Relaxed structures: Cu2ZnSiTe4

In Cu2ZnSiTe4, one Zn atom in 4 was replaced by Nb or Ir. All runs used one cell of 32 atoms, in which the atoms and the lattice relaxed.

Nb substituting for Zn in Cu2ZnSiTe4 (I-42m), 1 in 4, spin-polarized, relaxed in r2SCAN:
{"group": "I-4m2", "cell": {"a": 8.507, "c": 23.789}, "sites": [["Cu", "16j", 0.2466, 0.2503, 0.626], ["Nb", "2a", 0, 0, 0], ["Si", "4e", 0, 0, 0.2501], ["Si", "4f", 0, 0.5, 0.001], ["Te", "8i", 0, 0.2419, 0.3147], ["Te", "8i", 0, 0.2422, 0.8141], ["Te", "8i", 0, 0.2564, 0.0676], ["Te", "8i", 0, 0.2582, 0.5646], ["Zn", "2b", 0, 0, 0.5], ["Zn", "2c", 0, 0.5, 0.25], ["Zn", "2d", 0, 0.5, 0.75]]}

Nb substituting for Zn in Cu2ZnSiTe4 (I-42m), 1 in 4, spin-polarized, relaxed in PBEsol:
{"group": "I-4m2", "cell": {"a": 8.459, "c": 23.503}, "sites": [["Cu", "16j", 0.2469, 0.2508, 0.626], ["Nb", "2a", 0, 0, 0], ["Si", "4e", 0, 0, 0.2506], ["Si", "4f", 0, 0.5, 0.0006], ["Te", "8i", 0, 0.2435, 0.8146], ["Te", "8i", 0, 0.2448, 0.3157], ["Te", "8i", 0, 0.2531, 0.0674], ["Te", "8i", 0, 0.2567, 0.5655], ["Zn", "2b", 0, 0, 0.5], ["Zn", "2c", 0, 0.5, 0.25], ["Zn", "2d", 0, 0.5, 0.75]]}

Nb substituting for Zn in Cu2ZnSiTe4 (I-42m), 1 in 4, spin-polarized, relaxed in r2SCAN+D3(BJ)-ATM:
{"group": "I-4m2", "cell": {"a": 8.469, "c": 23.667}, "sites": [["Cu", "16j", 0.2463, 0.2503, 0.626], ["Nb", "2a", 0, 0, 0], ["Si", "4e", 0, 0, 0.25], ["Si", "4f", 0, 0.5, 0.0011], ["Te", "8i", 0, 0.2422, 0.3147], ["Te", "8i", 0, 0.2425, 0.8142], ["Te", "8i", 0, 0.2563, 0.0677], ["Te", "8i", 0, 0.258, 0.5646], ["Zn", "2b", 0, 0, 0.5], ["Zn", "2c", 0, 0.5, 0.25], ["Zn", "2d", 0, 0.5, 0.75]]}

Nb substituting for Zn in Cu2ZnSiTe4 (I-42m), 1 in 4, spin-polarized, relaxed in HISS:
{"group": "I-4m2", "cell": {"a": 8.487, "c": 23.901}, "sites": [["Cu", "16j", 0.2462, 0.2503, 0.6259], ["Nb", "2a", 0, 0, 0], ["Si", "4e", 0, 0, 0.2498], ["Si", "4f", 0, 0.5, 0.0011], ["Te", "8i", 0, 0.2389, 0.3133], ["Te", "8i", 0, 0.2398, 0.8131], ["Te", "8i", 0, 0.2604, 0.0663], ["Te", "8i", 0, 0.261, 0.5632], ["Zn", "2b", 0, 0, 0.5], ["Zn", "2c", 0, 0.5, 0.25], ["Zn", "2d", 0, 0.5, 0.75]]}

Nb substituting for Zn in Cu2ZnSiTe4 (I-42m), 1 in 4, spin-polarized, relaxed in HSE06:
{"group": "I-4m2", "cell": {"a": 8.523, "c": 23.957}, "sites": [["Cu", "16j", 0.2466, 0.2507, 0.6259], ["Nb", "2a", 0, 0, 0], ["Si", "4e", 0, 0, 0.2502], ["Si", "4f", 0, 0.5, 0.0009], ["Te", "8i", 0, 0.2396, 0.8133], ["Te", "8i", 0, 0.2396, 0.314], ["Te", "8i", 0, 0.2582, 0.0664], ["Te", "8i", 0, 0.2608, 0.5637], ["Zn", "2b", 0, 0, 0.5], ["Zn", "2c", 0, 0.5, 0.25], ["Zn", "2d", 0, 0.5, 0.75]]}

Ir substituting for Zn in Cu2ZnSiTe4 (I-42m), 1 in 4, relaxed in r2SCAN:
{"group": "I-4m2", "cell": {"a": 8.493, "c": 23.446}, "sites": [["Cu", "16j", 0.2455, 0.2493, 0.1235], ["Ir", "2a", 0, 0, 0], ["Si", "4e", 0, 0, 0.2513], ["Si", "4f", 0, 0.5, 0], ["Te", "8i", 0, 0.2406, 0.8149], ["Te", "8i", 0, 0.2451, 0.3165], ["Te", "8i", 0, 0.2496, 0.0607], ["Te", "8i", 0, 0.2583, 0.5652], ["Zn", "2b", 0, 0, 0.5], ["Zn", "2c", 0, 0.5, 0.25], ["Zn", "2d", 0, 0.5, 0.75]]}

Ir substituting for Zn in Cu2ZnSiTe4 (I-42m), 1 in 4, relaxed in PBEsol:
{"group": "I-4m2", "cell": {"a": 8.442, "c": 23.194}, "sites": [["Cu", "16j", 0.2462, 0.2491, 0.1237], ["Ir", "2a", 0, 0, 0], ["Si", "4e", 0, 0, 0.2513], ["Si", "4f", 0, 0.5, 0.0005], ["Te", "8i", 0, 0.242, 0.8155], ["Te", "8i", 0, 0.2463, 0.3172], ["Te", "8i", 0, 0.2482, 0.0617], ["Te", "8i", 0, 0.2573, 0.5656], ["Zn", "2b", 0, 0, 0.5], ["Zn", "2c", 0, 0.5, 0.25], ["Zn", "2d", 0, 0.5, 0.75]]}

Ir substituting for Zn in Cu2ZnSiTe4 (I-42m), 1 in 4, relaxed in r2SCAN+D3(BJ)-ATM:
{"group": "I-4m2", "cell": {"a": 8.456, "c": 23.323}, "sites": [["Cu", "16j", 0.2456, 0.2494, 0.1236], ["Ir", "2a", 0, 0, 0], ["Si", "4e", 0, 0, 0.2513], ["Si", "4f", 0, 0.5, 0.0001], ["Te", "8i", 0, 0.2409, 0.8149], ["Te", "8i", 0, 0.2453, 0.3165], ["Te", "8i", 0, 0.2499, 0.061], ["Te", "8i", 0, 0.258, 0.5652], ["Zn", "2b", 0, 0, 0.5], ["Zn", "2c", 0, 0.5, 0.25], ["Zn", "2d", 0, 0.5, 0.75]]}
